Relaxed structures: Sn5C4Ge

Hydrostatic pressure was applied to Sn5C4Ge. The atoms and the lattice relaxed at each pressure.

Sn5C4Ge (R3m), unstable to distortion according to a learned potential, relaxed in PBEsol (VASP):
{"group": "R3m", "cell": {"a": 3.523, "c": 50.565}, "sites": [["C", "3a", 0, 0, 0.2043], ["C", "3a", 0, 0, 0.5953], ["C", "3a", 0, 0, 0.8134], ["C", "3a", 0, 0, 0.9864], ["Ge", "3a", 0, 0, 0.3899], ["Sn", "3a", 0, 0, 0.161], ["Sn", "3a", 0, 0, 0.3351], ["Sn", "3a", 0, 0, 0.5522], ["Sn", "3a", 0, 0, 0.7691], ["Sn", "3a", 0, 0, 0.9434]]}

Sn5C4Ge (R3m), unstable to distortion according to a learned potential, relaxed in r2SCAN (VASP):
{"group": "R3m", "cell": {"a": 3.543, "c": 50.855}, "sites": [["C", "3a", 0, 0, 0.2044], ["C", "3a", 0, 0, 0.5953], ["C", "3a", 0, 0, 0.8135], ["C", "3a", 0, 0, 0.9863], ["Ge", "3a", 0, 0, 0.3896], ["Sn", "3a", 0, 0, 0.1611], ["Sn", "3a", 0, 0, 0.335], ["Sn", "3a", 0, 0, 0.5522], ["Sn", "3a", 0, 0, 0.7693], ["Sn", "3a", 0, 0, 0.9433]]}

Sn5C4Ge (R3m), unstable to distortion according to a learned potential, relaxed in AM05 (SIESTA):
{"group": "R3m", "cell": {"a": 3.55, "c": 51.052}, "sites": [["C", "3a", 0, 0, 0.2044], ["C", "3a", 0, 0, 0.5953], ["C", "3a", 0, 0, 0.8136], ["C", "3a", 0, 0, 0.9863], ["Ge", "3a", 0, 0, 0.3895], ["Sn", "3a", 0, 0, 0.1612], ["Sn", "3a", 0, 0, 0.3349], ["Sn", "3a", 0, 0, 0.5523], ["Sn", "3a", 0, 0, 0.7692], ["Sn", "3a", 0, 0, 0.9433]]}

Sn5C4Ge (R3m), at 2.5 GPa, relaxed in PBEsol (VASP):
{"group": "R3m", "cell": {"a": 3.597, "c": 46.817}, "sites": [["C", "3a", 0, 0, 0.2025], ["C", "3a", 0, 0, 0.5973], ["C", "3a", 0, 0, 0.8078], ["C", "3a", 0, 0, 0.9921], ["Ge", "3a", 0, 0, 0.3964], ["Sn", "3a", 0, 0, 0.1561], ["Sn", "3a", 0, 0, 0.3402], ["Sn", "3a", 0, 0, 0.5508], ["Sn", "3a", 0, 0, 0.7615], ["Sn", "3a", 0, 0, 0.9454]]}

Sn5C4Ge (R3m), at 2.5 GPa, relaxed in AM05 (SIESTA):
{"group": "R3m", "cell": {"a": 3.652, "c": 46.684}, "sites": [["C", "3a", 0, 0, 0.2023], ["C", "3a", 0, 0, 0.5976], ["C", "3a", 0, 0, 0.8072], ["C", "3a", 0, 0, 0.9928], ["Ge", "3a", 0, 0, 0.3971], ["Sn", "3a", 0, 0, 0.1555], ["Sn", "3a", 0, 0, 0.3408], ["Sn", "3a", 0, 0, 0.5506], ["Sn", "3a", 0, 0, 0.7605], ["Sn", "3a", 0, 0, 0.9456]]}

Sn5C4Ge (R3m), at 5 GPa, relaxed in PBEsol (VASP):
{"group": "R3m", "cell": {"a": 3.571, "c": 46.546}, "sites": [["C", "3a", 0, 0, 0.0078], ["C", "3a", 0, 0, 0.1922], ["C", "3a", 0, 0, 0.4027], ["C", "3a", 0, 0, 0.7975], ["Ge", "3a", 0, 0, 0.6038], ["Sn", "3a", 0, 0, 0.0546], ["Sn", "3a", 0, 0, 0.2385], ["Sn", "3a", 0, 0, 0.4492], ["Sn", "3a", 0, 0, 0.6597], ["Sn", "3a", 0, 0, 0.8439]]}

Sn5C4Ge (R3m), at 5 GPa, relaxed in AM05 (SIESTA):
{"group": "R3m", "cell": {"a": 3.613, "c": 46.555}, "sites": [["C", "3a", 0, 0, 0.0074], ["C", "3a", 0, 0, 0.1925], ["C", "3a", 0, 0, 0.4025], ["C", "3a", 0, 0, 0.7976], ["Ge", "3a", 0, 0, 0.6033], ["Sn", "3a", 0, 0, 0.0544], ["Sn", "3a", 0, 0, 0.2392], ["Sn", "3a", 0, 0, 0.4493], ["Sn", "3a", 0, 0, 0.6593], ["Sn", "3a", 0, 0, 0.8443]]}

Sn5C4Ge (R3m), at 10 GPa, relaxed in PBEsol (VASP):
{"group": "R3m", "cell": {"a": 3.524, "c": 46.078}, "sites": [["C", "3a", 0, 0, 0.0078], ["C", "3a", 0, 0, 0.1923], ["C", "3a", 0, 0, 0.4027], ["C", "3a", 0, 0, 0.7975], ["Ge", "3a", 0, 0, 0.6041], ["Sn", "3a", 0, 0, 0.0545], ["Sn", "3a", 0, 0, 0.2385], ["Sn", "3a", 0, 0, 0.4491], ["Sn", "3a", 0, 0, 0.6596], ["Sn", "3a", 0, 0, 0.8439]]}

Sn5C4Ge (R3m), at 10 GPa, relaxed in r2SCAN (VASP):
{"group": "R3m", "cell": {"a": 3.585, "c": 45.545}, "sites": [["C", "3a", 0, 0, 0.2023], ["C", "3a", 0, 0, 0.5978], ["C", "3a", 0, 0, 0.8069], ["C", "3a", 0, 0, 0.9933], ["Ge", "3a", 0, 0, 0.3971], ["Sn", "3a", 0, 0, 0.1551], ["Sn", "3a", 0, 0, 0.3414], ["Sn", "3a", 0, 0, 0.5505], ["Sn", "3a", 0, 0, 0.7598], ["Sn", "3a", 0, 0, 0.9458]]}

Sn5C4Ge (R3m), at 10 GPa, relaxed in AM05 (SIESTA):
{"group": "R3m", "cell": {"a": 3.55, "c": 46.291}, "sites": [["C", "3a", 0, 0, 0.0077], ["C", "3a", 0, 0, 0.1923], ["C", "3a", 0, 0, 0.4026], ["C", "3a", 0, 0, 0.7975], ["Ge", "3a", 0, 0, 0.604], ["Sn", "3a", 0, 0, 0.0544], ["Sn", "3a", 0, 0, 0.2387], ["Sn", "3a", 0, 0, 0.4492], ["Sn", "3a", 0, 0, 0.6595], ["Sn", "3a", 0, 0, 0.844]]}
